Relaxed structures: NbCrN

In NbCrN, every Nb atom was replaced by Mo, Sb or W. Each began in the structure of NbCrN, and the atoms and the lattice relaxed within its symmetry.

WCrN (P4/nmm), held on the lattice of NbCrN, relaxed in PBE (VASP):
{"group": "P4/nmm", "origin": 2, "cell": {"a": 3.021, "c": 7.374}, "sites": [["Cr", "2c", 0.25, 0.25, 0.4046], ["N", "2c", 0.25, 0.25, 0.129], ["W", "2c", 0.25, 0.25, 0.8189]]}
